Nb6TeS (Pm-3)

This crystal was built from Nb3Te (Pm-3n) by replacing 50% of the Te by S in an ordered pattern.

How was it computed?
We optimised the atoms and lattice with plane-wave r2SCAN in VASP, keeping the symmetry. We then ran RPA@r2SCAN (VASP) on the result. For comparison we relaxed it with the hybrid HSE06 (VASP) and PBEsol (GPAW).

Computing times, on virtual CPUs of a shared Intel Xeon server
Method | k-points | One run
r2SCAN (VASP) | 8×8×8 | not given
r2SCAN (GPAW) | 8×8×8 | 2.4 min on 4 CPUs
PBEsol (GPAW) | 8×8×8 | 2.3 min on 2 CPUs
r2SCAN (GPAW, second run) | 8×8×8 | 3 min on 4 CPUs
M06-SX (VASP) | 6×6×6 | not given
HSE06 (VASP) | 6×6×6 | not given
RPA@r2SCAN (VASP) | n/a | not given
PBEsol+DMFT (w2dynamics) | 8×8×8 | not given
One run is the wall time to compute the 8-atom cell from scratch, at fixed geometry with those k-points, plus any analysis of its bands, orbitals and charges, which differs between methods. M06-SX (VASP) takes its exact exchange from every second k-point along each axis. HSE06 (VASP) takes its exact exchange from every second k-point along each axis. The RPA's time for a cell covers about twenty starts of its program, on the primitive cell and several k-meshes, which count as one run. DMFT's k-points and times are for primitive cells, which can have fewer atoms, and one run covers its bands and all the iterations of its loop.

The formation energy's elemental references include the S8 molecule. The RPA's numerical error is about 5 meV per atom in a crystal with a clear gap and 15 in one without, or at times three times that, so it doesn't resolve smaller differences. HSE06 tends to make a metal's bands too wide and its moments too large, so a GGA is often nearer to measurement. The density of states is a broadened average over interpolated bands, and can be 20% or more from the value at the Fermi level itself.

Where are the atoms?
Cubic, Pm-3 (No. 200), with a = 5.170 Å
Nb 6f (0, 1/2, 0.247)
S 1a (0, 0, 0)
Te 1b (1/2, 1/2, 1/2)

What does the calculation predict?
Property | Method and value
Formation energy (eV/atom) | r2SCAN gives −0.190, HSE06 gives −0.237, PBEsol gives −0.230, RPA@r2SCAN gives −0.208
Volume per atom (Å³) | r2SCAN gives 17.27, HSE06 gives 16.88, PBEsol gives 16.75
Bulk modulus (GPa) | r2SCAN gives 171, PBEsol gives 179
Density of states within 0.4 eV of E_F (states/eV per atom) | r2SCAN gives 0.53, HSE06 gives 0.42, PBEsol gives 0.55
Shear modulus (GPa) | r2SCAN gives 83, PBEsol gives 85
Debye temperature from elasticity (K) | r2SCAN gives 398, PBEsol gives 401

It has no band gap in r2SCAN, and the states at the Fermi level are mainly Nb d. It has none in M06-SX or HSE06 either. Dynamical mean-field theory (PBEsol+DMFT in w2dynamics; U = 3 eV and J = 0.48 eV on Nb d; a static U of 3 eV on S p and 2 eV on Te p) describes the paramagnet at 600 K. Such results depend on U and J, and some true Mott insulators stay metals. The paramagnet is a Fermi liquid. It has a mass enhancement of 1.1 and no large unscreened d moment.

What is known of its stability?
At 0 K, PBEsol finds no imaginary vibration at the zone centre.